Relaxed structures: Sn2GeSi5

In Sn2GeSi5, every Si atom was replaced by Al or Ga. Each began in the structure of Sn2GeSi5, and the atoms and the lattice relaxed within its symmetry.

Sn2GeSi5 (P3m1), unstable to distortion according to a learned potential, relaxed in r2SCAN (VASP):
{"group": "P3m1", "cell": {"a": 4.009, "c": 13.503}, "sites": [["Ge", "1a", 0, 0, 0.5775], ["Si", "1a", 0, 0, 0.119], ["Si", "1a", 0, 0, 0.399], ["Si", "1b", "1/3", "2/3", 0.1708], ["Si", "1b", "1/3", "2/3", 0.347], ["Si", "1c", "2/3", "1/3", 0.6337], ["Sn", "1a", 0, 0, 0.9281], ["Sn", "1c", "2/3", "1/3", 0.8248]]}

Sn2GeSi5 (P3m1), unstable to distortion according to a learned potential, relaxed in PBEsol (VASP):
{"group": "P3m1", "cell": {"a": 3.99, "c": 13.495}, "sites": [["Ge", "1a", 0, 0, 0.5764], ["Si", "1a", 0, 0, 0.1212], ["Si", "1a", 0, 0, 0.3979], ["Si", "1b", "1/3", "2/3", 0.1715], ["Si", "1b", "1/3", "2/3", 0.3473], ["Si", "1c", "2/3", "1/3", 0.6323], ["Sn", "1a", 0, 0, 0.9302], ["Sn", "1c", "2/3", "1/3", 0.8232]]}

Sn2GeAl5 (P3m1), relaxed in PBEsol (VASP):
{"group": "P3m1", "cell": {"a": 4.128, "c": 11.98}, "sites": [["Al", "1a", 0, 0, 0.2066], ["Al", "1a", 0, 0, 0.4282], ["Al", "1b", "1/3", "2/3", 0.0958], ["Al", "1b", "1/3", "2/3", 0.3231], ["Al", "1c", "2/3", "1/3", 0.5384], ["Ge", "1a", 0, 0, 0.6483], ["Sn", "1a", 0, 0, 0.9667], ["Sn", "1c", "2/3", "1/3", 0.793]]}

Sn2GeGa5 (P3m1), relaxed in PBEsol (VASP) (doubtful: two programs disagree under PBEsol):
{"group": "P3m1", "cell": {"a": 4.089, "c": 13.088}, "sites": [["Ga", "1a", 0, 0, 0.1981], ["Ga", "1a", 0, 0, 0.3985], ["Ga", "1b", "1/3", "2/3", 0.0977], ["Ga", "1b", "1/3", "2/3", 0.3045], ["Ga", "1c", "2/3", "1/3", 0.6206], ["Ge", "1a", 0, 0, 0.585], ["Sn", "1a", 0, 0, 0.9672], ["Sn", "1c", "2/3", "1/3", 0.8283]]}

Sn2GeGa5 (P3m1), held on the lattice of Sn2GeSi5, relaxed in r2SCAN (VASP):
{"group": "P3m1", "cell": {"a": 4.009, "c": 13.505}, "sites": [["Ga", "1a", 0, 0, 0.2006], ["Ga", "1a", 0, 0, 0.3961], ["Ga", "1b", "1/3", "2/3", 0.1025], ["Ga", "1b", "1/3", "2/3", 0.3023], ["Ga", "1c", "2/3", "1/3", 0.6251], ["Ge", "1a", 0, 0, 0.5767], ["Sn", "1a", 0, 0, 0.9694], ["Sn", "1c", "2/3", "1/3", 0.8273]]}

Sn2GeGa5 (P3m1), held on the lattice of Sn2GeSi5, relaxed in PBEsol (VASP):
{"group": "P3m1", "cell": {"a": 3.99, "c": 13.495}, "sites": [["Ga", "1a", 0, 0, 0.1997], ["Ga", "1a", 0, 0, 0.3968], ["Ga", "1b", "1/3", "2/3", 0.1015], ["Ga", "1b", "1/3", "2/3", 0.3032], ["Ga", "1c", "2/3", "1/3", 0.6256], ["Ge", "1a", 0, 0, 0.5772], ["Sn", "1a", 0, 0, 0.97], ["Sn", "1c", "2/3", "1/3", 0.826]]}
